Relaxed structures: Ba2HfTe4

One point defect at a time was put into Ba2HfTe4: Ba vacancy (site 1 of 2); Ba vacancy (site 2 of 2); Hf vacancy. The perfect cell has 28 atoms. Its lattice was held, and the atoms relaxed.

A neutral Ba vacancy (site 1 of 2) in Ba2HfTe4 (P21/m), 28-atom cell, relaxed in r2SCAN:
27
Lattice="4.8452 0 9.257 -7.8955 7.8381 -0.009 -7.8955 -7.8381 -0.009" pbc="T T T"
Ba -6.366 5.879 0.432
Te -12.779 1.698 0.774
Te -4.884 2.221 0.783
Hf -10.315 -1.96 1.818
Hf -2.45 -1.96 1.791
Te -0.737 0.075 2.442
Te -8.633 3.844 2.433
Te -8.646 -3.996 2.481
Te -8.646 0.076 2.481
Te -4.529 -1.96 3.491
Te -4.577 5.879 3.473
Ba -3.412 1.904 3.994
Ba -11.307 2.015 3.985
Ba -7.541 -1.96 5.198
Ba 0.326 -1.96 5.312
Te -6.405 -5.907 5.766
Te -6.405 1.988 5.766
Te -10.244 -0.05 6.758
Te -2.348 3.969 6.767
Te -2.322 -3.807 6.851
Te -2.322 -0.112 6.851
Hf -0.644 1.946 7.428
Hf -8.539 1.974 7.419
Te -6.045 -1.96 8.427
Te 2.006 -1.96 8.398
Ba -4.567 -5.772 8.799
Ba -4.567 1.853 8.799

A neutral Ba vacancy (site 1 of 2) in Ba2HfTe4 (P21/m), 28-atom cell, relaxed in PBEsol:
27
Lattice="4.6337 0 9.1475 -7.6558 7.5988 0.0461 -7.6558 -7.5988 0.0461" pbc="T T T"
Ba -6.207 5.699 0.442
Te -4.778 2.184 0.815
Te -12.434 1.615 0.861
Hf -2.368 -1.9 1.808
Hf -9.997 -1.9 1.873
Te -8.299 -3.902 2.547
Te -8.299 0.102 2.547
Te -0.653 0.113 2.491
Te -8.309 3.686 2.537
Te -4.43 -1.9 3.504
Te -4.468 5.699 3.485
Ba -11.013 1.949 4.003
Ba -3.358 1.851 3.957
Ba -7.341 -1.9 5.253
Ba 0.297 -1.9 5.299
Te -6.25 -5.745 5.762
Te -6.25 1.946 5.762
Te -10.056 -0.079 6.721
Te -2.4 3.879 6.675
Te -2.403 -3.639 6.764
Te -2.403 -0.161 6.764
Hf -8.368 1.931 7.41
Hf -0.712 1.869 7.364
Te 2.015 -1.9 8.3
Te -5.88 -1.9 8.384
Ba -4.484 -5.608 8.778
Ba -4.484 1.808 8.778

A neutral Ba vacancy (site 2 of 2) in Ba2HfTe4 (P21/m), 28-atom cell, relaxed in r2SCAN:
27
Lattice="4.8452 0 9.257 -7.8955 7.8381 -0.009 -7.8955 -7.8381 -0.009" pbc="T T T"
Ba -6.249 5.879 0.354
Ba -6.384 -1.96 0.563
Te -12.836 1.897 0.742
Te -4.94 2.022 0.751
Hf -2.398 -1.96 1.813
Hf -10.253 -1.96 1.91
Te -0.678 0.084 2.406
Te -8.574 3.835 2.397
Te -8.586 -4.024 2.526
Te -8.586 0.105 2.526
Te -4.488 -1.96 3.491
Te -4.584 5.879 3.456
Ba -3.439 1.929 3.964
Ba -11.334 1.991 3.955
Ba 0.358 -1.96 5.255
Te -6.388 -6.242 5.78
Te -6.388 2.323 5.78
Te -10.255 -0.05 6.735
Te -2.36 3.969 6.744
Te -2.394 -3.832 6.821
Te -2.394 -0.087 6.821
Hf -0.644 1.946 7.372
Hf -8.54 1.973 7.363
Te -5.913 -1.96 8.528
Te 1.799 -1.96 8.459
Ba -4.615 -5.856 8.785
Ba -4.615 1.937 8.785

A neutral Ba vacancy (site 2 of 2) in Ba2HfTe4 (P21/m), 28-atom cell, relaxed in PBEsol:
27
Lattice="4.6337 0 9.1475 -7.6558 7.5988 0.0461 -7.6558 -7.5988 0.0461" pbc="T T T"
Ba -6.057 5.699 0.39
Ba -6.214 -1.9 0.53
Te -12.504 1.842 0.824
Te -4.848 1.958 0.778
Hf -2.312 -1.9 1.822
Hf -9.904 -1.9 1.994
Te -0.591 0.123 2.437
Te -8.247 3.676 2.484
Te -8.227 -3.933 2.637
Te -8.227 0.133 2.637
Te -4.405 -1.9 3.479
Te -4.464 5.699 3.478
Ba -3.38 1.893 3.927
Ba -11.035 1.907 3.973
Ba 0.295 -1.9 5.232
Te -6.222 -6.062 5.783
Te -6.222 2.263 5.783
Te -2.459 -3.692 6.717
Te -10.082 -0.119 6.72
Te -2.459 -0.108 6.717
Te -2.426 3.918 6.674
Hf -8.37 1.895 7.339
Hf -0.714 1.905 7.293
Te 1.726 -1.9 8.364
Te -5.718 -1.9 8.503
Ba -4.526 -5.673 8.781
Ba -4.526 1.873 8.781

A neutral Hf vacancy in Ba2HfTe4 (P21/m), 28-atom cell, spin-polarized, relaxed in r2SCAN:
27
Lattice="4.8452 0 9.257 -7.8955 7.8381 -0.009 -7.8955 -7.8381 -0.009" pbc="T T T"
Ba -6.266 5.879 0.32
Ba -6.349 -1.96 0.523
Te -12.866 1.883 0.768
Te -4.971 2.036 0.777
Hf -10.307 -1.96 1.785
Te -8.713 -4.123 2.392
Te -8.713 0.204 2.392
Te -0.764 -0.554 2.489
Te -8.66 4.473 2.48
Te -4.434 -1.96 3.359
Te -4.547 5.879 3.41
Ba -11.319 2.317 3.949
Ba -3.424 1.602 3.958
Ba -7.501 -1.96 5.139
Ba 0.518 -1.96 5.524
Te -6.396 -6.051 5.745
Te -6.396 2.132 5.745
Te -10.193 -0.069 6.65
Te -2.298 3.988 6.659
Te -2.358 -3.83 6.899
Te -2.358 -0.089 6.899
Hf -8.557 1.963 7.381
Hf -0.662 1.956 7.39
Te -5.994 -1.96 8.393
Ba -4.618 -6.17 8.808
Ba -4.618 2.251 8.808
Te 1.898 -1.96 8.859

A neutral Hf vacancy in Ba2HfTe4 (P21/m), 28-atom cell, spin-polarized, relaxed in PBEsol (doubtful):
27
Lattice="4.6337 0 9.1475 -7.6558 7.5988 0.0461 -7.6558 -7.5988 0.0461" pbc="T T T"
Ba -6.168 5.699 0.312
Ba -5.929 -1.9 0.673
Te -4.87 1.99 0.81
Te -12.526 1.81 0.856
Hf -9.972 -1.9 1.821
Te -8.394 -4.049 2.443
Te -8.394 0.25 2.443
Te -0.761 -0.488 2.471
Te -8.416 4.288 2.517
Te -4.458 5.699 3.369
Te -4.362 -1.9 3.631
Ba -3.362 1.499 3.925
Ba -11.018 2.301 3.971
Ba -7.329 -1.9 5.15
Ba 0.521 -1.9 5.466
Te -6.24 -5.882 5.726
Te -6.24 2.083 5.726
Te -2.39 3.873 6.535
Te -10.046 -0.074 6.581
Te -2.399 -3.639 6.878
Te -2.399 -0.161 6.878
Hf -0.719 1.896 7.314
Hf -8.375 1.903 7.36
Te -5.905 -1.9 8.342
Te 2.057 -1.9 8.713
Ba -4.539 -5.996 8.798
Ba -4.539 2.197 8.798
